Relaxed structures: BaBr2

Films of BaBr2 with (001) faces were cut to different thicknesses. Each has the bulk's composition, and bare surfaces. The in-plane lattice was held at the bulk's, and all atoms relaxed.

The (001) surface of BaBr2 (Pnma), 4.9 Å film, relaxed in r2SCAN (VASP):
6
Lattice="8.3184 0 0 0 4.9848 0 0 0 16.3433" pbc="T T F"
Br 3.462 1.246 6.588
Br 7.56 3.739 6.629
Ba 2.084 3.739 8.125
Ba 6.235 1.246 8.218
Br 0.758 1.246 9.714
Br 4.856 3.739 9.755

The (001) surface of BaBr2 (Pnma), 4.9 Å film, relaxed in PBEsol (GPAW):
6
Lattice="8.1805 0 0 0 4.9188 0 0 0 16.3433" pbc="T T F"
Br 3.411 1.23 6.579
Br 7.416 3.689 6.636
Ba 2.05 3.689 8.109
Ba 6.13 1.23 8.235
Br 0.765 1.23 9.708
Br 4.769 3.689 9.764

The (001) surface of BaBr2 (Pnma), 9.9 Å film, relaxed in r2SCAN (VASP):
12
Lattice="8.3184 0 0 0 4.9848 0 0 0 21.278" pbc="T T F"
Br 3.964 1.246 6.345
Br 7.262 3.739 7.021
Ba 2.156 3.739 7.291
Ba 6.202 1.246 8.88
Br 1.182 1.246 9.115
Br 4.191 3.739 9.715
Br 0.031 3.739 11.563
Br 5.341 1.246 12.163
Ba 2.042 1.246 12.398
Ba 6.315 3.739 13.987
Br 3.103 3.739 14.257
Br 8.123 1.246 14.933

The (001) surface of BaBr2 (Pnma), 9.9 Å film, relaxed in PBEsol (GPAW):
12
Lattice="8.1805 0 0 0 4.9188 0 0 0 21.278" pbc="T T F"
Br 3.925 1.23 6.397
Br 7.127 3.689 7.069
Ba 2.124 3.689 7.321
Ba 6.098 1.23 8.924
Br 1.169 1.23 9.131
Br 4.098 3.689 9.758
Br 0.007 3.689 11.52
Br 5.259 1.23 12.147
Ba 2.008 1.23 12.354
Ba 6.214 3.689 13.957
Br 3.037 3.689 14.209
Br 8.015 1.23 14.881

The (001) surface of BaBr2 (Pnma), 14.8 Å film, relaxed in r2SCAN (VASP):
18
Lattice="8.3184 0 0 0 4.9848 0 0 0 26.2127" pbc="T T F"
Br 3.889 1.246 6.367
Br 7.093 3.739 7.082
Ba 2.033 3.739 7.215
Br 1.031 1.246 8.95
Ba 6.087 1.246 8.982
Br 3.939 3.739 9.792
Br 8.181 3.739 11.459
Ba 2.03 1.246 12.071
Br 5.343 1.246 12.241
Br 2.975 3.739 13.972
Ba 6.289 3.739 14.142
Br 0.138 1.246 14.754
Br 4.379 1.246 16.421
Ba 2.232 3.739 17.23
Br 7.288 3.739 17.263
Ba 6.286 1.246 18.997
Br 1.225 1.246 19.131
Br 4.429 3.739 19.846

The (001) surface of BaBr2 (Pnma), 14.8 Å film, relaxed in PBEsol (GPAW):
18
Lattice="8.1805 0 0 0 4.9188 0 0 0 26.2127" pbc="T T F"
Br 3.863 1.23 6.445
Br 6.979 3.689 7.153
Ba 2.016 3.689 7.276
Br 1.027 1.23 8.997
Ba 5.992 1.23 9.045
Br 3.868 3.689 9.852
Br 8.033 3.689 11.463
Ba 1.996 1.23 12.075
Br 5.26 1.23 12.252
Br 2.921 3.689 13.96
Ba 6.185 3.689 14.137
Br 0.148 1.23 14.75
Br 4.313 1.23 16.361
Ba 2.188 3.689 17.168
Br 7.154 3.689 17.216
Ba 6.165 1.23 18.937
Br 1.202 1.23 19.06
Br 4.317 3.689 19.767

The (001) surface of BaBr2 (Pnma), 19.7 Å film, relaxed in r2SCAN (VASP):
24
Lattice="8.3184 0 0 0 4.9848 0 0 0 31.1475" pbc="T T F"
Br 3.945 1.246 6.338
Br 7.145 3.739 7.058
Ba 2.086 3.739 7.177
Br 1.079 1.246 8.907
Ba 6.143 1.246 8.965
Br 3.989 3.739 9.76
Br 8.25 3.739 11.465
Ba 2.11 1.246 12.003
Br 5.45 1.246 12.225
Br 3.078 3.739 13.827
Ba 6.346 3.739 14.181
Br 0.29 1.246 14.795
Br 4.45 1.246 16.352
Ba 2.187 3.739 16.967
Br 7.237 3.739 17.32
Br 1.291 1.246 18.922
Ba 6.269 1.246 19.145
Br 4.091 3.739 19.682
Br 8.148 3.739 21.387
Ba 1.984 1.246 22.183
Br 5.238 1.246 22.241
Ba 6.246 3.739 23.97
Br 2.986 3.739 24.089
Br 8.104 1.246 24.809

The (001) surface of BaBr2 (Pnma), 19.7 Å film, relaxed in PBEsol (GPAW):
24
Lattice="8.1805 0 0 0 4.9188 0 0 0 31.1475" pbc="T T F"
Br 3.899 1.23 6.445
Br 7.013 3.689 7.16
Ba 2.052 3.689 7.271
Br 1.06 1.23 8.987
Ba 6.032 1.23 9.055
Br 3.906 3.689 9.851
Br 8.105 3.689 11.503
Ba 2.075 1.23 12.039
Br 5.364 1.23 12.267
Br 3.03 3.689 13.848
Ba 6.25 3.689 14.202
Br 0.298 1.23 14.814
Br 4.388 1.23 16.334
Ba 2.159 3.689 16.945
Br 7.12 3.689 17.299
Br 1.274 1.23 18.881
Ba 6.166 1.23 19.108
Br 4.015 3.689 19.644
Br 7.996 3.689 21.296
Ba 1.942 1.23 22.093
Br 5.15 1.23 22.16
Ba 6.142 3.689 23.877
Br 2.923 3.689 23.987
Br 7.989 1.23 24.702
